Relaxed structures: SrNiSnH

Biaxial strain was applied to SrNiSnH in the (100) plane. Positive strain is tensile. Indices refer to the conventional cell of the ordered crystal (P4/nmm). The atoms and the rest of the lattice relaxed, so that the only stress is the imposed one.

SrNiSnH (P4/nmm), -2.4% biaxial strain in the (100) plane, relaxed in LDA (VASP):
{"group": "Pmmn", "origin": 2, "cell": {"a": 4.175, "b": 4.339, "c": 7.72}, "sites": [["H", "2a", 0.25, 0.25, 0.0057], ["Ni", "2a", 0.25, 0.25, 0.5065], ["Sn", "2b", 0.25, 0.75, 0.6614], ["Sr", "2b", 0.25, 0.75, 0.1489]]}

SrNiSnH (P4/nmm), -1.2% biaxial strain in the (100) plane, relaxed in LDA (VASP):
{"group": "Pmmn", "origin": 2, "cell": {"a": 4.226, "b": 4.308, "c": 7.815}, "sites": [["H", "2a", 0.25, 0.25, 0.0027], ["Ni", "2a", 0.25, 0.25, 0.5032], ["Sn", "2b", 0.25, 0.75, 0.6588], ["Sr", "2b", 0.25, 0.75, 0.1494]]}

SrNiSnH (P4/nmm), +1.2% biaxial strain in the (100) plane, relaxed in LDA (VASP):
{"group": "Pmmn", "origin": 2, "cell": {"a": 4.249, "b": 4.329, "c": 8.005}, "sites": [["H", "2a", 0.25, 0.25, 0.0024], ["Ni", "2a", 0.25, 0.25, 0.5032], ["Sn", "2b", 0.25, 0.75, 0.6542], ["Sr", "2b", 0.25, 0.75, 0.1506]]}

SrNiSnH (P4/nmm), +2.4% biaxial strain in the (100) plane, relaxed in LDA (VASP):
{"group": "Pmmn", "origin": 2, "cell": {"a": 4.219, "b": 4.38, "c": 8.1}, "sites": [["H", "2a", 0.25, 0.25, 0.0043], ["Ni", "2a", 0.25, 0.25, 0.5063], ["Sn", "2b", 0.25, 0.75, 0.6521], ["Sr", "2b", 0.25, 0.75, 0.151]]}

SrNiSnH (P4/nmm), +2.4% biaxial strain in the (100) plane, other dimensions held, relaxed in LDA (VASP):
{"group": "Pmmn", "origin": 2, "cell": {"a": 4.278, "b": 4.38, "c": 8.1}, "sites": [["H", "2a", 0.25, 0.25, 0.0026], ["Ni", "2a", 0.25, 0.25, 0.5041], ["Sn", "2b", 0.25, 0.75, 0.6499], ["Sr", "2b", 0.25, 0.75, 0.1515]]}
